Relaxed structures from a DFT study of In on Zr's site in ZrSiO4 (I41/amd)

They can include metastable forms and reference structures, such as a clean host or a free molecule. Learned potentials proposed many of the starting structures, and made any amorphous part.

A periodic cell (InO64Si16Zr15, net moment 1 μB), relaxed in HSE06:
96
Lattice="6.6226 -6.6226 5.988 6.6226 6.6226 5.988 -6.6226 -6.6226 5.988" pbc="T T T"
O -1.218 -1.658 2.675
O 1.208 -1.66 2.677
Si -0.006 -1.667 3.755
Zr 3.288 1.65 3.752
O 3.316 -2.871 4.161
O 3.312 -0.445 4.16
O -0.006 -2.89 4.819
O -0.005 -0.452 4.83
Zr 0.005 -4.983 5.229
Si 3.311 -1.658 5.249
O -4.518 -4.962 5.667
O -2.084 -4.979 5.659
O 2.096 -4.956 5.661
O 4.53 -4.969 5.659
O 2.098 1.652 5.663
O 4.529 1.672 5.654
O 2.077 -1.666 6.309
O 4.498 -1.637 6.345
Si -3.299 -4.972 6.738
Si 3.316 -4.965 6.736
Zr -0.006 -1.661 6.746
Si 3.318 1.659 6.738
Zr 6.618 4.983 6.748
In 6.607 -1.705 6.845
O 6.627 -3.812 7.136
O 6.633 0.461 7.068
O 0.038 -6.2 7.166
O 6.628 -6.21 7.171
O -0.023 -3.763 7.169
O 6.628 2.881 7.173
O -3.308 -6.189 7.815
O 3.308 -6.184 7.81
O -3.277 -3.766 7.828
O 3.323 -3.754 7.816
O 3.3 0.448 7.817
O 3.324 2.875 7.814
Zr -3.339 -8.284 8.225
Zr 3.321 -8.28 8.229
Si 0.045 -4.983 8.229
Si 6.626 -4.988 8.24
Zr 3.32 -1.652 8.235
Si 6.629 1.621 8.213
O -1.234 -8.319 8.6
O 1.219 -8.31 8.615
O 1.212 -1.653 8.654
O 5.368 -1.658 8.746
O 7.88 -1.671 8.748
O -1.22 -1.645 8.655
O -1.176 -5.053 9.33
O 5.415 -4.982 9.319
O 7.841 -4.982 9.319
O 1.242 -4.912 9.313
O 5.413 1.619 9.294
O 7.841 1.622 9.298
Si -0.016 -8.334 9.642
Zr 3.327 -4.96 9.732
Si -0.003 -1.624 9.725
Zr 3.315 1.652 9.73
Zr 9.94 1.652 9.734
Si 6.623 -1.667 9.758
O 3.292 -7.064 10.144
O 3.306 -9.494 10.153
O 3.29 -2.877 10.16
O 9.972 -2.884 10.158
O 3.279 -0.432 10.158
O 9.957 -0.438 10.16
O -0.136 -6.928 10.527
O 0.01 -9.43 10.796
O 6.621 -2.889 10.832
O -0.017 -2.843 10.807
O 0.003 -0.418 10.809
O 6.626 -0.449 10.836
Zr 0.007 -11.579 11.242
Si 3.297 -8.275 11.233
Zr 6.622 -4.979 11.24
Si 3.297 -1.654 11.223
Si 9.949 -1.66 11.225
Zr 0.02 -4.87 11.258
O 2.102 -4.967 11.651
O 4.531 -4.972 11.653
O 4.526 -8.283 12.299
O 2.1 -8.244 12.321
O 2.084 -1.66 12.309
O 4.516 -1.651 12.292
O 8.728 -1.667 12.293
O 11.159 -1.654 12.311
Si 3.317 -4.969 12.73
Zr 6.625 -1.672 12.689
O 6.627 -3.762 13.146
O 6.624 -6.187 13.156
O 3.332 -6.176 13.812
O 3.304 -3.749 13.801
Zr 3.295 -8.273 14.222
Si 6.628 -4.969 14.23
O 5.414 -4.943 15.308
O 7.841 -4.948 15.308

A periodic cell (InO64Si16Zr15, charge +1), relaxed in DD-RSH-CAM:
96
Lattice="6.6226 -6.6226 5.988 6.6226 6.6226 5.988 -6.6226 -6.6226 5.988" pbc="T T T"
O -1.191 -1.691 2.661
O 1.221 -1.661 2.708
Si -0.01 -1.673 3.757
Zr 3.311 1.639 3.758
O 3.317 -2.852 4.163
O 3.301 -0.442 4.172
O -0.065 -0.477 4.85
O -0.055 -2.866 4.852
Zr -0.007 -4.981 5.237
Si 3.283 -1.651 5.244
O 2.094 -4.914 5.648
O 4.513 -4.949 5.649
O -4.517 -4.94 5.67
O -2.105 -4.94 5.67
O 2.113 1.644 5.671
O 4.533 1.632 5.656
O 2.056 -1.664 6.304
O 4.449 -1.614 6.349
Si 3.306 -4.936 6.722
Zr 0.039 -1.674 6.729
Si 3.328 1.643 6.741
Si -3.312 -4.939 6.752
Zr 6.661 4.967 6.77
In 6.443 -1.752 6.914
O 6.64 -3.824 7.149
O 6.585 0.456 7.08
O 0.042 -6.182 7.161
O 6.627 -6.213 7.186
O -0.041 -3.758 7.18
O 6.637 2.862 7.164
O -3.293 -6.158 7.824
O 3.304 -6.155 7.769
O -3.34 -3.738 7.846
O 3.322 -3.732 7.814
O 3.298 0.444 7.83
O 3.353 2.857 7.804
Zr 3.36 -8.274 8.167
Si 0.015 -4.981 8.243
Si 6.61 1.617 8.215
Zr -3.3 -8.263 8.26
Si 6.636 -4.996 8.253
Zr 3.304 -1.634 8.276
O 1.258 -8.447 8.559
O -1.184 -1.66 8.644
O -1.155 -8.187 8.718
O 1.217 -1.664 8.652
O 7.879 -1.673 8.67
O 5.379 -1.668 8.786
O 5.425 -4.958 9.323
O 7.837 -5 9.336
O 1.227 -4.928 9.311
O 5.408 1.627 9.306
O 7.815 1.633 9.3
O -1.163 -5.053 9.361
Si 0.103 -8.472 9.66
Zr 3.33 -4.914 9.706
Si 0.022 -1.653 9.734
Zr 3.303 1.659 9.735
Zr 9.927 1.681 9.728
Si 6.664 -1.667 9.759
O 3.382 -7.014 10.016
O 3.228 -9.456 10.119
O 10.002 -2.866 10.189
O 3.303 -2.845 10.181
O 3.296 -0.429 10.184
O 9.981 -0.44 10.185
O 0.646 -7.214 10.727
O -0.078 -9.58 10.762
O 0.014 -2.86 10.814
O 6.677 -2.872 10.837
O 0.017 -0.461 10.814
O 6.673 -0.457 10.829
Si 3.167 -8.178 11.067
Zr -0.008 -11.618 11.237
Zr 6.622 -4.979 11.241
Zr 0.035 -4.88 11.26
Si 9.98 -1.651 11.251
Si 3.329 -1.638 11.258
O 1.567 -7.828 11.639
O 2.116 -4.952 11.651
O 4.523 -4.985 11.661
O 8.762 -1.651 12.292
O 11.186 -1.653 12.314
O 2.127 -1.648 12.343
O 4.543 -1.645 12.331
O 4.062 -8.253 12.368
Si 3.316 -4.968 12.74
Zr 6.65 -1.667 12.71
O 6.617 -6.21 13.145
O 6.59 -3.787 13.151
O 3.26 -6.175 13.825
O 3.335 -3.75 13.812
Si 6.612 -5 14.224
Zr 3.358 -8.263 14.37
O 5.398 -5.025 15.286
O 7.827 -4.985 15.292

A periodic cell (InO64Si16Zr15, charge -1), relaxed in DD-RSH-CAM:
96
Lattice="6.6226 -6.6226 5.988 6.6226 6.6226 5.988 -6.6226 -6.6226 5.988" pbc="T T T"
O -1.211 -1.656 2.671
O 1.212 -1.656 2.671
Si 0 -1.657 3.742
Zr 3.314 1.657 3.742
O 3.312 -2.864 4.16
O 3.312 -0.449 4.16
O 0 -2.868 4.813
O 0 -0.445 4.813
Zr 0 -4.97 5.239
Si 3.305 -1.656 5.244
O -4.512 -4.972 5.655
O -2.1 -4.967 5.663
O 2.101 -4.967 5.662
O 4.513 -4.972 5.655
O 2.1 1.653 5.663
O 4.513 1.659 5.655
O 2.08 -1.657 6.302
O 4.479 -1.657 6.342
Si -3.311 -4.968 6.736
Si 3.311 -4.968 6.736
Zr 0 -1.656 6.74
In 6.623 -1.656 6.736
Si 3.311 1.655 6.736
Zr 6.623 4.966 6.732
O 6.623 -3.801 7.129
O 6.623 0.488 7.13
O 0.001 -6.171 7.162
O 6.623 -6.199 7.169
O 0 -3.759 7.152
O 6.623 2.886 7.17
O -3.313 -6.179 7.809
O 3.313 -6.179 7.809
O -3.307 -3.767 7.817
O 3.308 -3.767 7.817
O 3.307 0.453 7.816
O 3.313 2.866 7.809
Zr -3.309 -8.28 8.231
Zr 3.309 -8.28 8.233
Si 0 -4.962 8.234
Si 6.623 -4.974 8.228
Zr 3.336 -1.656 8.228
Si 6.623 1.661 8.228
O -1.211 -8.279 8.628
O 1.211 -8.279 8.628
O -1.209 -1.657 8.653
O 1.209 -1.657 8.653
O 5.373 -1.657 8.738
O 7.873 -1.657 8.738
O -1.214 -4.952 9.3
O 1.215 -4.952 9.3
O 5.416 -4.967 9.311
O 7.83 -4.968 9.312
O 5.415 1.654 9.312
O 7.83 1.654 9.312
Si 0 -8.279 9.714
Zr 3.309 -4.965 9.731
Si 0 -1.657 9.73
Si 6.623 -1.656 9.746
Zr 3.309 1.652 9.73
Zr 9.937 1.652 9.728
O 3.311 -9.487 10.148
O 3.311 -7.071 10.148
O 3.296 -2.871 10.16
O 9.95 -2.871 10.16
O 3.296 -0.442 10.16
O 9.95 -0.442 10.16
O 0 -9.529 10.722
O 0 -7.03 10.722
O 0 -2.866 10.807
O 6.623 -2.868 10.831
O 0 -0.448 10.807
O 6.623 -0.446 10.832
Zr 0.001 -11.566 11.231
Si 3.318 -8.279 11.231
Zr 0.001 -4.993 11.232
Zr 6.623 -4.966 11.229
Si 3.306 -1.656 11.226
Si 9.94 -1.657 11.225
O 2.11 -4.964 11.643
O 4.523 -4.969 11.651
O 2.145 -8.279 12.33
O 4.543 -8.279 12.29
O 2.102 -1.656 12.307
O 4.516 -1.656 12.297
O 8.73 -1.656 12.298
O 11.143 -1.656 12.308
Si 3.312 -4.968 12.724
Zr 6.623 -1.657 12.724
O 6.623 -6.177 13.14
O 6.623 -3.764 13.15
O 3.315 -6.17 13.804
O 3.31 -3.757 13.797
Zr 3.287 -8.279 14.215
Si 6.623 -4.974 14.222
O 5.408 -4.984 15.288
O 7.838 -4.983 15.287

A periodic cell (InO64Si16Zr15, net moment 1 μB), relaxed in DD-RSH-CAM:
96
Lattice="6.6226 -6.6226 5.988 6.6226 6.6226 5.988 -6.6226 -6.6226 5.988" pbc="T T T"
O -1.209 -1.657 2.676
O 1.203 -1.659 2.678
Zr 3.302 1.654 3.749
Si -0.004 -1.667 3.755
O 3.317 -2.863 4.163
O 3.321 -0.452 4.161
O -0.004 -2.883 4.817
O -0.003 -0.459 4.829
Zr 0.003 -4.977 5.235
Si 3.316 -1.657 5.249
O -4.513 -4.966 5.665
O -2.094 -4.975 5.66
O 2.103 -4.96 5.66
O 4.523 -4.971 5.659
O 2.108 1.651 5.664
O 4.522 1.679 5.658
O 2.087 -1.662 6.307
O 4.491 -1.641 6.35
Si -3.303 -4.97 6.738
Si 3.315 -4.966 6.736
Zr -0.005 -1.664 6.743
Si 3.318 1.66 6.739
Zr 6.62 4.985 6.752
In 6.607 -1.719 6.863
O 6.626 -3.827 7.141
O 6.631 0.47 7.062
O 0.026 -6.187 7.171
O 6.628 -6.208 7.178
O -0.018 -3.766 7.165
O 6.627 2.876 7.169
O -3.306 -6.18 7.814
O 3.309 -6.178 7.809
O -3.289 -3.769 7.823
O 3.32 -3.762 7.815
O 3.302 0.456 7.817
O 3.321 2.868 7.815
Zr -3.335 -8.282 8.223
Zr 3.323 -8.28 8.227
Si 0.026 -4.974 8.236
Si 6.627 -4.993 8.246
Zr 3.319 -1.654 8.235
Si 6.627 1.621 8.209
O -1.22 -8.329 8.605
O 1.212 -8.331 8.613
O 5.379 -1.662 8.745
O 7.868 -1.67 8.745
O -1.21 -1.643 8.654
O 1.205 -1.648 8.653
O -1.177 -5.019 9.332
O 5.421 -4.984 9.322
O 7.835 -4.984 9.322
O 1.229 -4.913 9.312
O 5.421 1.622 9.291
O 7.831 1.623 9.294
Si -0.009 -8.382 9.636
Zr 3.32 -4.958 9.729
Si -0.002 -1.62 9.723
Zr 3.317 1.653 9.731
Zr 9.935 1.653 9.732
Si 6.623 -1.666 9.762
O 3.289 -7.071 10.144
O 3.307 -9.485 10.153
O 3.289 -2.868 10.16
O 9.968 -2.873 10.157
O 3.283 -0.44 10.157
O 9.957 -0.443 10.158
O -0.116 -6.953 10.521
O 0.017 -9.437 10.808
O 6.623 -2.877 10.836
O -0.01 -2.83 10.809
O 6.626 -0.454 10.836
O 0.003 -0.423 10.807
Zr 0.007 -11.585 11.245
Si 3.296 -8.275 11.234
Zr 6.623 -4.979 11.239
Si 3.299 -1.653 11.225
Si 9.949 -1.658 11.224
Zr 0.012 -4.856 11.253
O 2.104 -4.959 11.65
O 4.52 -4.971 11.652
O 4.52 -8.281 12.297
O 2.109 -8.246 12.324
O 2.091 -1.657 12.307
O 4.511 -1.652 12.292
O 8.737 -1.662 12.291
O 11.154 -1.653 12.309
Si 3.313 -4.966 12.728
Zr 6.626 -1.666 12.685
O 6.626 -3.77 13.147
O 6.624 -6.181 13.153
O 3.327 -6.167 13.809
O 3.304 -3.755 13.8
Zr 3.298 -8.273 14.222
Si 6.626 -4.972 14.227
O 7.832 -4.952 15.305
O 5.421 -4.945 15.305
